HfSnGe2O8 (Pmmm)

The starting structure is that of SnO2 (P4_2/mnm), with 1/2 of the Sn replaced by Ge and 1/4 of the Sn replaced by Hf in one ordered arrangement.

r2SCAN: meta-GGA DFT (our DFT code), gave the structure
G0W0@PBEsol: many-body GW (VASP), at the r2SCAN geometry

Computing times, on virtual CPUs of a shared AMD EPYC server
Method | k-points | One run
r2SCAN (our DFT code) | 8×4×4 | 50 s on 1 CPU
r2SCAN+rVV10 (our DFT code) | 8×4×4 | 32 s on 1 CPU
HSE06 (our DFT code) | 5×2×2 | 38 s on 1 CPU
DD-RSH-CAM (our DFT code) | 5×2×2 | 57 s on 1 CPU
G0W0@PBEsol (VASP) | 5×2×2 | not given
evGW0@r2SCAN (VASP) | 3×2×2 | not given
One run is the wall time to compute the 12-atom cell from scratch, at fixed geometry with those k-points, plus any analysis of its bands, orbitals and charges, which differs between methods. One run of DD-RSH-CAM (our DFT code) leaves out the run for its permittivity.

The G0W0@PBEsol gap is rough, as its basis and k-mesh aren't fully converged. For the thermal conductivity, force constants were fitted to randomly displaced supercells, with k-meshes of their own, for the phonons' Boltzmann equation with three-phonon, four-phonon and isotope scattering. The crystal is perfect, ordered and at its 0 K volume, and conduction and scattering by electrons are left out. With r2SCAN or PBEsol, half of about 90 measured crystals came within a fifth and nine in ten within a factor of 2, not counting the softest and most anharmonic, for which no value is given. A random alloy can conduct several times less than an ordered one, and tens of times less if its masses differ widely. A learned potential lacks long-range dipole forces, and is typically 10 to 25% from DFT.

Property | r2SCAN | G0W0@PBEsol
Band gap (eV) | 2.09 | 3.17
Formation energy (eV/atom) | −2.250 | n/a
Volume per atom (Å³) | 10.82 | n/a
Mean lattice thermal conductivity at 300 K (W/(m K)) | 21.7 | n/a

In r2SCAN the gap is direct; the valence edge is mainly O p. In VASP, PBEsol gives a mean lattice thermal conductivity at 300 K of 20.0 W/(m K) (while in our DFT code it gives 16.0 W/(m K)). The self-consistent evGW0@r2SCAN in the program VASP gives a band gap of 3.64 eV. The hybrid DD-RSH-CAM in our DFT code disagrees on the band gap, giving 4.67 eV. Local-orbital PBEsol in the program CP2K disagrees on the band gap, giving 1.22 eV.

At 0 K, r2SCAN finds no imaginary vibration at the zone centre.

The crystal is orthorhombic (Pmmm). Its primitive cell in POSCAR format:
HfSnGe2O8
1.0
3.0448 0 0
0 6.594 0
0 0 6.4649
O Ge Sn Hf
8 2 1 1
Direct
0.5 0.683 0.5
0.5 0.317 0.5
0 0 0.7108
0 0 0.2892
0.5 0.184 0
0.5 0.816 0
0 0.5 0.2085
0 0.5 0.7915
0 0 0
0 0.5 0.5
0.5 0.5 0
0.5 0 0.5